Relaxed structures from a DFT study of interstitial Mg in ZrO2 (P42/nmc)

They can include metastable forms and reference structures, such as a clean host or a free molecule. Learned potentials proposed many of the starting structures, and made any amorphous part.

A periodic cell (MgO40Zr20, charge +2), relaxed in r2SCAN:
61
Lattice="3.6008 7.2017 -5.2272 3.6008 7.2017 5.2272 7.2017 -3.6008 -5.2272" pbc="T T T"
O 9.83 2.659 -8.026
O 8.073 4.508 -7.602
Zr 9.872 4.469 -6.546
Zr 6.297 4.573 -6.517
O 6.263 6.457 -5.648
O 6.297 2.692 -5.465
O 9.884 2.686 -5.455
O 9.905 6.254 -5.416
O 13.508 9.846 -5.438
O 8.137 0.884 -4.979
O 4.538 4.487 -5.018
O 8.035 4.501 -4.984
O 11.637 8.118 -4.991
O 8.183 8.083 -4.879
Mg 6.276 8.076 -4.289
Zr 4.595 2.673 -3.98
Zr 8.093 2.698 -3.957
Zr 11.707 6.315 -3.987
Zr 7.902 -0.829 -3.859
Zr 4.326 6.174 -3.887
Zr 8.283 6.209 -3.851
Zr 11.689 9.889 -3.898
Zr 8.246 9.989 -3.897
O 6.282 6.486 -3.086
O 6.295 9.665 -3.087
O 2.722 2.681 -3.007
O 6.204 -0.91 -2.79
O 6.345 2.714 -2.844
O 9.839 2.66 -2.835
O 9.983 6.262 -2.791
O 9.941 9.897 -2.81
O 8.08 0.785 -2.357
O 4.569 0.932 -2.45
O 4.502 4.523 -2.394
O 8.108 4.577 -2.361
O 11.706 8.05 -2.371
O 8.076 11.648 -2.399
O 4.439 8.093 -2.299
O 8.143 8.05 -2.323
Zr 2.705 0.886 -1.729
Zr 2.677 4.413 -1.287
Zr 6.3 4.451 -1.341
Zr 6.29 8.083 -1.286
Zr 9.904 8.108 -1.321
Zr 6.287 11.725 -1.331
Zr 6.282 0.867 -1.244
Zr 9.916 4.499 -1.241
O 2.673 2.517 -0.416
O 6.329 6.236 -0.368
O 6.256 9.932 -0.37
O 6.267 2.721 -0.221
O 9.878 6.322 -0.193
O 4.428 4.479 0.212
O 8.142 4.451 0.231
O 8.036 8.097 0.237
O 4.553 8.075 0.259
O 0.758 0.886 0.387
Zr 8.081 6.257 1.23
Zr 4.389 6.294 1.26
O 6.269 6.281 2.22
O 4.431 8.03 2.804

A periodic cell (MgO40Zr20, charge +1, atomic moments summing to 0.8 μB), relaxed in r2SCAN:
61
Lattice="3.6008 7.2017 -5.2272 3.6008 7.2017 5.2272 7.2017 -3.6008 -5.2272" pbc="T T T"
O 9.831 2.667 -8.026
O 8.069 4.507 -7.601
Zr 9.876 4.467 -6.551
Zr 6.289 4.573 -6.519
O 6.259 6.462 -5.642
O 6.296 2.693 -5.465
O 9.885 2.683 -5.457
O 9.918 6.247 -5.42
O 13.495 9.843 -5.444
O 8.14 0.891 -4.989
O 4.534 4.48 -5.025
O 8.033 4.493 -4.991
O 11.637 8.116 -4.992
O 8.198 8.081 -4.878
Mg 6.28 8.08 -4.264
Zr 4.603 2.673 -3.978
Zr 8.092 2.694 -3.957
Zr 11.712 6.318 -3.984
Zr 7.903 -0.821 -3.866
Zr 4.327 6.171 -3.894
Zr 8.286 6.201 -3.855
Zr 11.689 9.886 -3.895
Zr 8.244 9.992 -3.902
O 6.287 6.459 -3.077
O 6.291 9.697 -3.076
O 2.727 2.685 -3.004
O 6.203 -0.92 -2.788
O 6.343 2.716 -2.844
O 9.84 2.656 -2.836
O 9.986 6.275 -2.786
O 9.941 9.891 -2.809
O 4.57 0.926 -2.452
O 8.073 0.799 -2.355
O 4.502 4.513 -2.392
O 8.113 4.566 -2.359
O 11.709 8.054 -2.372
O 8.076 11.657 -2.396
O 4.452 8.089 -2.31
O 8.13 8.059 -2.327
Zr 2.703 0.888 -1.734
Zr 2.684 4.408 -1.289
Zr 6.303 4.453 -1.341
Zr 6.289 8.084 -1.277
Zr 9.902 8.108 -1.323
Zr 6.281 11.719 -1.333
Zr 6.278 0.865 -1.243
Zr 9.915 4.501 -1.238
O 2.681 2.511 -0.412
O 6.329 6.239 -0.359
O 6.252 9.927 -0.361
O 6.283 2.724 -0.223
O 9.867 6.328 -0.196
O 4.433 4.486 0.206
O 8.142 4.451 0.233
O 8.037 8.095 0.241
O 4.548 8.076 0.255
O 0.751 0.886 0.378
Zr 8.078 6.25 1.238
Zr 4.381 6.295 1.257
O 6.263 6.281 2.225
O 4.426 8.038 2.793

A periodic cell (MgO40Zr20, charge +2), relaxed in r2SCAN:
61
Lattice="3.6008 7.2017 -5.2272 3.6008 7.2017 5.2272 7.2017 -3.6008 -5.2272" pbc="T T T"
O 9.907 2.701 -8.17
O 8.027 4.461 -7.688
Zr 9.724 4.547 -6.622
Zr 6.289 4.416 -6.509
O 9.884 2.669 -5.611
O 6.368 2.617 -5.49
O 9.962 6.247 -5.496
O 6.275 6.264 -5.525
O 13.561 9.851 -5.519
O 8.106 4.48 -5.062
O 8.159 0.813 -5.009
O 8.121 8.052 -5.013
O 11.71 8.054 -5.008
O 4.571 4.416 -4.926
Zr 8.125 2.667 -4.01
Zr 11.702 6.19 -3.966
Zr 4.513 6.261 -4.038
Zr 8.127 9.906 -3.967
Zr 8.113 -0.94 -3.893
Zr 4.511 2.649 -3.891
Zr 8.101 6.271 -3.925
Zr 11.714 9.834 -3.925
O 6.315 6.209 -2.954
O 6.283 -1.026 -2.893
O 9.856 2.611 -2.852
O 6.343 2.737 -2.892
O 9.93 6.245 -2.888
O 9.893 9.872 -2.879
O 2.71 2.68 -2.837
O 6.313 9.835 -2.837
O 8.197 4.457 -2.459
O 8.067 0.819 -2.403
O 4.561 0.892 -2.404
O 8.145 8.051 -2.423
O 11.682 8.069 -2.418
O 8.093 11.679 -2.284
O 4.498 4.579 -2.209
O 4.528 7.932 -2.214
Zr 6.498 4.356 -1.387
Zr 9.911 8.055 -1.361
Zr 2.793 0.835 -1.315
Zr 6.314 0.847 -1.291
Zr 2.577 4.319 -1.317
Zr 9.937 4.498 -1.284
Zr 6.453 8.206 -1.312
Zr 6.228 11.679 -1.308
Mg 4.527 6.258 -1.133
O 6.382 6.242 -0.404
O 6.282 2.65 -0.262
O 9.862 6.295 -0.264
O 2.741 2.62 -0.217
O 6.298 9.9 -0.215
O 8.122 4.425 0.167
O 8.077 8.102 0.216
O 0.866 0.899 0.291
O 4.486 4.565 0.348
O 4.587 7.938 0.338
Zr 8.094 6.246 1.211
Zr 4.507 6.251 1.59
O 6.364 6.311 2.364
O 4.527 8.05 2.931

A periodic cell (MgO40Zr20, charge +2), relaxed in r2SCAN:
61
Lattice="3.6008 7.2017 -5.2272 3.6008 7.2017 5.2272 7.2017 -3.6008 -5.2272" pbc="T T T"
O 9.863 2.708 -8.065
O 8.102 4.526 -7.607
Zr 9.942 4.481 -6.559
Zr 6.322 4.54 -6.52
O 6.308 6.354 -5.562
O 6.278 2.701 -5.473
O 9.931 2.7 -5.472
O 13.55 9.873 -5.472
O 9.892 6.288 -5.441
O 8.114 0.937 -5.011
O 4.507 4.459 -5.038
O 8.094 4.463 -5.013
O 11.667 8.135 -5
O 8.079 8.102 -4.843
Zr 7.947 -0.763 -3.911
Zr 4.564 2.685 -3.928
Zr 8.103 2.701 -3.936
Zr 4.362 6.144 -3.935
Zr 8.264 6.162 -3.912
Zr 11.722 6.362 -3.924
Mg 6.305 8.096 -3.926
Zr 11.701 9.903 -3.914
Zr 8.238 10.06 -3.941
O 6.306 6.32 -3.011
O 6.302 9.866 -3.004
O 2.717 2.676 -2.925
O 6.336 2.737 -2.851
O 9.873 2.661 -2.85
O 6.262 -0.911 -2.813
O 9.949 6.305 -2.812
O 9.939 9.889 -2.84
O 4.548 0.93 -2.356
O 8.074 0.854 -2.379
O 4.489 4.515 -2.41
O 8.138 4.543 -2.379
O 11.705 8.075 -2.379
O 8.115 11.688 -2.411
O 4.556 8.088 -2.293
O 8.052 8.096 -2.29
Zr 2.704 0.901 -1.507
Zr 6.3 4.509 -1.365
Zr 6.309 11.701 -1.362
Zr 6.299 0.896 -1.26
Zr 2.683 4.463 -1.293
Zr 9.911 4.508 -1.26
Zr 9.867 8.122 -1.332
Zr 6.304 8.107 -1.117
O 2.708 2.649 -0.331
O 6.336 6.26 -0.271
O 6.272 9.948 -0.268
O 6.26 2.732 -0.245
O 9.92 6.314 -0.213
O 4.498 4.545 0.188
O 8.139 4.47 0.226
O 4.524 8.116 0.299
O 8.08 8.09 0.301
O 0.932 0.9 0.382
Zr 8.087 6.241 1.305
Zr 4.443 6.318 1.297
O 6.289 6.324 2.302
O 4.46 8.07 2.872

A periodic cell (MgO96Zr48, charge +2), relaxed in r2SCAN:
145
Lattice="0 -7.2017 10.4544 7.2017 -10.8025 0 7.2017 10.8025 0" pbc="T T T"
O 4.478 -2.704 0.249
O 8.115 8.083 0.245
O 4.486 -6.302 0.253
O 8.118 -6.295 0.256
O 8.123 -2.707 0.279
O 11.686 -2.708 0.278
O 8.099 0.896 0.258
O 11.711 0.895 0.258
O 4.477 4.499 0.256
O 8.117 4.495 0.252
O 0.795 0.895 0.412
O 4.579 0.891 0.393
Mg 2.691 0.886 0.977
Zr 7.929 -8.002 1.348
Zr 4.5 -4.526 1.297
Zr 8.113 -4.481 1.312
Zr 11.699 -4.484 1.308
Zr 0.727 -1.021 1.337
Zr 8.158 -0.902 1.296
Zr 11.657 -0.902 1.298
Zr 8.15 2.697 1.292
Zr 11.657 2.7 1.29
Zr 4.672 2.798 1.343
Zr 8.105 6.268 1.299
Zr 4.684 -1.005 1.353
O 2.698 -0.705 2.167
O 2.706 2.471 2.168
O 2.702 -4.435 2.324
O 9.904 2.724 2.343
O 6.212 -8.065 2.397
O 9.906 -4.576 2.358
O 6.308 -4.511 2.354
O 6.402 -0.947 2.4
O 9.906 -0.936 2.37
O 13.415 -0.941 2.398
O 6.389 2.728 2.394
O 6.3 6.287 2.354
O 8.109 -6.395 2.888
O 4.483 -6.25 2.859
O 8.13 -2.764 2.891
O 11.685 -2.762 2.89
O 0.897 -2.63 2.869
O 4.508 -2.626 2.872
O 8.129 0.895 2.865
O 11.682 0.894 2.865
O 4.5 4.405 2.887
O 8.121 4.545 2.86
O 8.049 -9.904 2.972
O 4.562 0.87 2.963
Zr 6.272 -9.918 3.946
Zr 2.703 -6.31 3.919
Zr 6.269 -6.306 3.931
Zr 9.905 -6.262 3.949
Zr 2.702 -2.739 3.917
Zr 6.332 -2.699 3.944
Zr 9.908 -2.702 3.939
Zr 13.481 -2.698 3.944
Zr 6.338 0.884 3.947
Zr 9.906 0.89 3.93
Zr 6.335 4.497 3.933
Zr 2.704 0.895 3.969
O 9.91 -8.083 4.921
O 2.699 -4.497 4.919
O 2.704 -0.928 4.923
O 9.912 2.69 4.918
O 6.309 -11.707 4.987
O 6.3 -8.108 4.989
O 6.295 -4.507 4.971
O 9.905 -4.5 4.982
O 13.518 -4.507 4.973
O 6.303 -0.905 4.988
O 9.906 -0.914 4.978
O 6.31 2.693 4.986
O 4.505 -9.922 5.488
O 8.138 -9.905 5.541
O 4.508 -6.306 5.458
O 8.106 -6.294 5.5
O 11.708 -6.293 5.5
O 0.894 -2.702 5.476
O 4.512 -2.703 5.476
O 8.092 -2.706 5.495
O 11.722 -2.707 5.496
O 4.475 0.898 5.537
O 8.107 0.882 5.487
O 8.101 4.493 5.461
Zr 8.11 -11.71 6.539
Zr 4.562 -8.124 6.49
Zr 8.111 -8.098 6.541
Zr 11.698 -8.098 6.54
Zr 0.848 -4.489 6.49
Zr 4.568 -4.488 6.492
Zr 8.115 -4.504 6.548
Zr 4.497 -0.908 6.538
Zr 8.112 -0.912 6.548
Zr 11.7 -0.913 6.547
Zr 8.04 2.679 6.498
Zr 11.701 -4.504 6.551
O 2.704 -8.069 7.463
O 2.706 -4.55 7.46
O 6.307 -11.708 7.591
O 9.904 -11.732 7.57
O 6.329 -8.132 7.597
O 9.906 -8.089 7.574
O 6.329 -4.473 7.591
O 9.906 -4.514 7.586
O 13.487 -4.479 7.591
O 6.301 -0.908 7.59
O 9.907 -0.887 7.582
O 6.277 2.665 7.597
O 0.821 -6.314 8.041
O 4.591 -6.306 8.034
O 8.113 -13.545 8.099
O 4.497 -9.874 8.1
O 8.114 -9.926 8.128
O 8.095 -6.3 8.119
O 11.718 -6.3 8.119
O 4.494 -2.744 8.101
O 8.114 -2.683 8.104
O 11.699 -2.685 8.104
O 4.492 0.874 8.126
O 8.11 0.925 8.098
Zr 2.708 -6.306 8.749
Zr 6.304 -13.489 9.124
Zr 6.305 -9.919 9.125
Zr 9.908 -6.304 9.134
Zr 6.305 -2.692 9.121
Zr 9.906 -2.675 9.15
Zr 6.3 0.877 9.124
Zr 2.702 -9.851 9.155
Zr 9.904 -9.937 9.156
Zr 6.33 -6.312 9.185
Zr 13.486 -6.306 9.19
Zr 2.701 -2.761 9.157
O 2.672 -7.954 10.061
O 2.689 -4.658 10.063
O 6.305 -15.285 10.214
O 6.3 -11.704 10.195
O 9.904 -11.733 10.182
O 6.304 -8.124 10.223
O 9.905 -8.102 10.197
O 13.503 -8.129 10.218
O 6.297 -4.491 10.214
O 9.906 -4.508 10.19
O 6.296 -0.91 10.194
O 9.905 -0.881 10.174

A periodic cell (MgO40Zr20, charge +2), relaxed in HSE06:
61
Lattice="3.6008 7.2017 -5.2272 3.6008 7.2017 5.2272 7.2017 -3.6008 -5.2272" pbc="T T T"
O 9.83 2.66 -8.041
O 8.069 4.509 -7.582
Zr 9.872 4.468 -6.548
Zr 6.296 4.563 -6.518
O 6.261 6.459 -5.673
O 6.294 2.69 -5.476
O 9.884 2.689 -5.466
O 13.509 9.852 -5.451
O 9.905 6.256 -5.426
O 8.139 0.885 -4.966
O 4.542 4.489 -5.005
O 8.035 4.502 -4.971
O 11.637 8.119 -4.976
O 8.187 8.08 -4.863
Mg 6.278 8.079 -4.293
Zr 4.596 2.675 -3.978
Zr 8.092 2.696 -3.96
Zr 11.711 6.317 -3.985
Zr 7.908 -0.826 -3.861
Zr 4.322 6.173 -3.886
Zr 11.689 9.888 -3.894
Zr 8.246 9.99 -3.899
Zr 8.284 6.207 -3.848
O 6.28 6.49 -3.101
O 6.298 9.663 -3.098
O 2.724 2.681 -3.024
O 6.346 2.718 -2.857
O 6.208 -0.91 -2.808
O 9.838 2.658 -2.849
O 9.982 6.264 -2.805
O 9.939 9.894 -2.827
O 4.575 0.932 -2.434
O 4.504 4.526 -2.381
O 11.71 8.049 -2.352
O 8.075 11.645 -2.386
O 8.085 0.781 -2.344
O 8.102 4.58 -2.349
O 8.145 8.048 -2.304
O 4.439 8.095 -2.285
Zr 2.703 0.889 -1.749
Zr 2.677 4.416 -1.285
Zr 6.298 4.445 -1.332
Zr 6.288 8.083 -1.286
Zr 9.908 8.107 -1.319
Zr 6.287 11.727 -1.325
Zr 6.291 0.865 -1.249
Zr 9.902 4.502 -1.242
O 2.677 2.513 -0.443
O 6.328 6.235 -0.382
O 6.256 9.933 -0.384
O 6.265 2.713 -0.232
O 9.88 6.319 -0.201
O 8.141 4.449 0.249
O 4.425 4.48 0.226
O 4.553 8.078 0.274
O 8.036 8.096 0.255
O 0.759 0.885 0.397
Zr 8.08 6.253 1.233
Zr 4.389 6.295 1.258
O 6.267 6.284 2.207
O 4.42 8.028 2.818

A periodic cell (MgO40Zr20, charge +1, net moment 1 μB), relaxed in HSE06:
61
Lattice="3.6008 7.2017 -5.2272 3.6008 7.2017 5.2272 7.2017 -3.6008 -5.2272" pbc="T T T"
O 9.865 2.682 -8.069
O 8.068 4.451 -7.555
Zr 9.871 4.453 -6.544
Zr 6.274 4.563 -6.535
O 6.169 6.379 -5.663
O 6.301 2.698 -5.465
O 9.876 2.674 -5.464
O 13.514 9.872 -5.46
O 9.921 6.248 -5.423
O 4.474 4.453 -5
O 11.662 8.116 -4.957
O 8.116 0.869 -4.946
O 8.054 4.508 -4.947
O 8.214 8.056 -4.865
Mg 6.285 8.084 -4.442
Zr 4.603 2.659 -3.959
Zr 8.09 2.689 -3.979
Zr 11.738 6.28 -4.005
Zr 4.366 6.173 -3.921
Zr 11.692 9.886 -3.86
Zr 8.213 9.993 -3.919
Zr 7.885 -0.85 -3.838
Zr 8.3 6.224 -3.833
O 6.295 6.558 -3.125
O 6.285 9.608 -3.125
O 2.735 2.826 -2.999
O 9.818 2.625 -2.85
O 6.178 -0.942 -2.805
O 6.362 2.742 -2.85
O 10.007 6.306 -2.803
O 9.916 9.884 -2.843
O 4.611 0.933 -2.457
O 4.555 4.586 -2.376
O 8.026 11.583 -2.377
O 8.069 0.746 -2.323
O 8.114 4.616 -2.325
O 8.159 8.049 -2.303
O 4.425 8.113 -2.299
O 11.714 8.119 -2.327
Zr 2.691 0.883 -1.816
Zr 2.705 4.408 -1.308
Zr 6.311 4.439 -1.299
Zr 6.29 8.084 -1.349
Zr 9.914 8.119 -1.315
Zr 6.271 11.73 -1.297
Zr 6.281 0.846 -1.234
Zr 9.905 4.521 -1.231
O 2.778 2.59 -0.436
O 6.366 6.264 -0.392
O 6.209 9.903 -0.393
O 6.266 2.696 -0.234
O 9.861 6.323 -0.198
O 4.494 4.51 0.227
O 4.516 8.052 0.234
O 8.061 8.117 0.232
O 8.118 4.454 0.269
O 0.752 0.913 0.371
Zr 8.047 6.289 1.224
Zr 4.377 6.307 1.269
O 6.245 6.139 2.227
O 4.372 8.03 2.772

A periodic cell (MgO40Zr20, charge +1, net moment 1 μB), relaxed in HSE06:
61
Lattice="3.6008 7.2017 -5.2272 3.6008 7.2017 5.2272 7.2017 -3.6008 -5.2272" pbc="T T T"
O 9.831 2.672 -8.044
O 8.069 4.508 -7.583
Zr 9.881 4.467 -6.55
Zr 6.287 4.571 -6.521
O 6.26 6.464 -5.661
O 6.294 2.692 -5.477
O 9.886 2.684 -5.469
O 13.497 9.844 -5.458
O 9.916 6.248 -5.428
O 8.143 0.889 -4.976
O 4.538 4.479 -5.01
O 8.031 4.494 -4.98
O 11.635 8.115 -4.975
O 8.196 8.08 -4.865
Mg 6.279 8.079 -4.265
Zr 4.602 2.671 -3.979
Zr 8.094 2.695 -3.962
Zr 11.711 6.318 -3.981
Zr 7.908 -0.83 -3.865
Zr 4.333 6.181 -3.896
Zr 8.278 6.206 -3.856
Zr 11.689 9.886 -3.895
Zr 8.242 9.986 -3.901
O 6.287 6.462 -3.089
O 6.292 9.695 -3.087
O 2.726 2.674 -3.015
O 6.344 2.723 -2.861
O 9.839 2.651 -2.855
O 6.203 -0.922 -2.803
O 9.981 6.279 -2.803
O 9.944 9.887 -2.824
O 4.565 0.926 -2.43
O 4.505 4.516 -2.385
O 11.711 8.054 -2.354
O 8.075 11.654 -2.388
O 8.072 0.795 -2.347
O 8.114 4.569 -2.349
O 4.454 8.088 -2.29
O 8.127 8.059 -2.307
Zr 2.697 0.885 -1.733
Zr 2.687 4.41 -1.293
Zr 6.306 4.454 -1.338
Zr 6.288 8.081 -1.278
Zr 9.899 8.106 -1.325
Zr 6.28 11.72 -1.333
Zr 6.281 0.864 -1.241
Zr 9.912 4.502 -1.237
O 2.684 2.509 -0.43
O 6.33 6.239 -0.373
O 6.249 9.927 -0.376
O 6.28 2.722 -0.238
O 9.867 6.326 -0.204
O 4.43 4.487 0.219
O 8.147 4.452 0.25
O 4.554 8.078 0.272
O 8.031 8.094 0.258
O 0.755 0.888 0.388
Zr 8.078 6.249 1.238
Zr 4.383 6.298 1.256
O 6.264 6.292 2.213
O 4.427 8.037 2.812

A periodic cell (MgO40Zr20, charge +2), relaxed in DD-RSH-CAM:
61
Lattice="3.6008 7.2017 -5.2272 3.6008 7.2017 5.2272 7.2017 -3.6008 -5.2272" pbc="T T T"
O 9.83 2.663 -8.054
O 8.063 4.512 -7.568
Zr 9.87 4.473 -6.545
Zr 6.295 4.563 -6.512
O 6.263 6.462 -5.694
O 6.293 2.688 -5.482
O 9.885 2.69 -5.474
O 13.516 9.856 -5.458
O 9.899 6.257 -5.431
O 8.138 0.883 -4.954
O 4.542 4.488 -4.99
O 8.036 4.501 -4.957
O 11.637 8.121 -4.967
O 8.188 8.081 -4.838
Mg 6.28 8.079 -4.314
Zr 4.6 2.671 -3.976
Zr 8.093 2.695 -3.964
Zr 11.704 6.315 -3.99
Zr 7.908 -0.832 -3.858
Zr 4.327 6.179 -3.888
Zr 11.69 9.888 -3.893
Zr 8.246 9.985 -3.896
Zr 8.28 6.212 -3.848
O 6.28 6.51 -3.118
O 6.298 9.645 -3.118
O 2.721 2.665 -3.04
O 9.832 2.649 -2.86
O 6.351 2.725 -2.867
O 6.207 -0.911 -2.819
O 9.981 6.266 -2.817
O 9.943 9.892 -2.836
O 4.578 0.937 -2.422
O 4.5 4.535 -2.374
O 8.079 11.636 -2.377
O 8.082 0.769 -2.331
O 8.104 4.592 -2.335
O 8.148 8.046 -2.283
O 11.717 8.046 -2.337
O 4.435 8.097 -2.267
Zr 2.699 0.887 -1.757
Zr 2.68 4.418 -1.28
Zr 6.294 4.442 -1.332
Zr 6.289 8.083 -1.294
Zr 9.909 8.103 -1.317
Zr 6.291 11.73 -1.325
Zr 6.288 0.859 -1.245
Zr 9.904 4.506 -1.241
O 2.681 2.51 -0.464
O 6.331 6.233 -0.396
O 6.252 9.934 -0.399
O 6.26 2.711 -0.239
O 9.884 6.316 -0.206
O 4.424 4.479 0.239
O 8.141 4.449 0.259
O 4.555 8.076 0.282
O 8.032 8.095 0.267
O 0.764 0.887 0.414
Zr 8.083 6.257 1.233
Zr 4.383 6.297 1.26
O 6.266 6.299 2.191
O 4.414 8.026 2.822

A periodic cell (MgO40Zr20, charge +1, net moment 1 μB), relaxed in DD-RSH-CAM:
61
Lattice="3.6008 7.2017 -5.2272 3.6008 7.2017 5.2272 7.2017 -3.6008 -5.2272" pbc="T T T"
O 9.829 2.68 -8.055
O 8.058 4.511 -7.569
Zr 9.874 4.472 -6.552
Zr 6.285 4.567 -6.514
O 6.262 6.468 -5.676
O 6.29 2.686 -5.486
O 9.888 2.69 -5.48
O 13.502 9.851 -5.468
O 9.914 6.25 -5.436
O 8.148 0.889 -4.966
O 4.542 4.478 -4.999
O 8.028 4.493 -4.966
O 11.633 8.118 -4.964
O 8.195 8.079 -4.841
Mg 6.282 8.081 -4.282
Zr 4.605 2.671 -3.978
Zr 8.093 2.692 -3.968
Zr 11.708 6.319 -3.985
Zr 7.91 -0.827 -3.866
Zr 4.333 6.18 -3.895
Zr 8.277 6.206 -3.856
Zr 11.69 9.886 -3.892
Zr 8.239 9.985 -3.901
O 6.288 6.481 -3.106
O 6.29 9.679 -3.105
O 2.724 2.66 -3.03
O 9.835 2.642 -2.868
O 6.349 2.731 -2.874
O 6.204 -0.928 -2.816
O 9.983 6.285 -2.815
O 9.945 9.88 -2.836
O 4.572 0.931 -2.415
O 4.502 4.523 -2.375
O 8.078 11.647 -2.378
O 8.072 0.786 -2.332
O 8.114 4.578 -2.335
O 4.451 8.088 -2.275
O 8.131 8.06 -2.288
O 11.721 8.052 -2.341
Zr 2.698 0.885 -1.742
Zr 2.69 4.412 -1.286
Zr 6.3 4.446 -1.339
Zr 6.289 8.084 -1.28
Zr 9.905 8.101 -1.324
Zr 6.284 11.724 -1.333
Zr 6.283 0.859 -1.239
Zr 9.909 4.506 -1.235
O 2.687 2.503 -0.447
O 6.333 6.236 -0.39
O 6.246 9.931 -0.392
O 6.275 2.716 -0.246
O 9.869 6.323 -0.21
O 4.425 4.488 0.231
O 8.147 4.453 0.263
O 4.557 8.076 0.281
O 8.028 8.094 0.27
O 0.762 0.888 0.405
Zr 8.079 6.252 1.241
Zr 4.377 6.296 1.255
O 6.261 6.305 2.198
O 4.42 8.034 2.823

A periodic cell (MgO40Zr20, charge +1, net moment 1 μB), relaxed in DD-RSH-CAM:
61
Lattice="3.6008 7.2017 -5.2272 3.6008 7.2017 5.2272 7.2017 -3.6008 -5.2272" pbc="T T T"
O 9.866 2.683 -8.074
O 8.063 4.443 -7.54
Zr 9.867 4.452 -6.541
Zr 6.268 4.568 -6.543
O 6.166 6.376 -5.683
O 6.303 2.703 -5.469
O 9.874 2.668 -5.469
O 13.518 9.877 -5.465
O 9.92 6.249 -5.429
O 4.469 4.452 -4.992
O 8.107 0.868 -4.93
O 8.064 4.508 -4.932
O 11.663 8.122 -4.945
O 8.213 8.054 -4.846
Mg 6.287 8.085 -4.477
Zr 4.617 2.66 -3.961
Zr 8.091 2.689 -3.986
Zr 11.738 6.283 -4.019
Zr 4.364 6.177 -3.921
Zr 8.216 9.99 -3.919
Zr 7.88 -0.855 -3.825
Zr 8.305 6.229 -3.82
Zr 11.692 9.886 -3.845
O 6.294 6.587 -3.151
O 6.287 9.581 -3.151
O 2.736 2.81 -3.024
O 9.809 2.608 -2.855
O 6.371 2.757 -2.855
O 6.163 -0.95 -2.811
O 10.021 6.315 -2.808
O 9.915 9.884 -2.847
O 4.614 0.945 -2.449
O 4.562 4.594 -2.367
O 8.018 11.574 -2.367
O 8.062 0.724 -2.301
O 8.12 4.638 -2.303
O 8.168 8.044 -2.283
O 4.415 8.121 -2.281
O 11.719 8.128 -2.311
Zr 2.69 0.884 -1.833
Zr 6.29 8.083 -1.369
Zr 2.712 4.402 -1.315
Zr 6.314 4.433 -1.289
Zr 9.918 8.12 -1.311
Zr 6.267 11.735 -1.286
Zr 6.275 0.843 -1.224
Zr 9.908 4.525 -1.222
O 2.79 2.592 -0.456
O 6.379 6.264 -0.417
O 6.196 9.903 -0.418
O 6.261 2.692 -0.239
O 9.861 6.322 -0.202
O 4.5 4.512 0.236
O 4.515 8.05 0.249
O 8.06 8.119 0.247
O 8.116 4.448 0.281
O 0.756 0.915 0.387
Zr 8.045 6.286 1.21
Zr 4.362 6.306 1.267
O 6.243 6.155 2.204
O 4.366 8.019 2.78
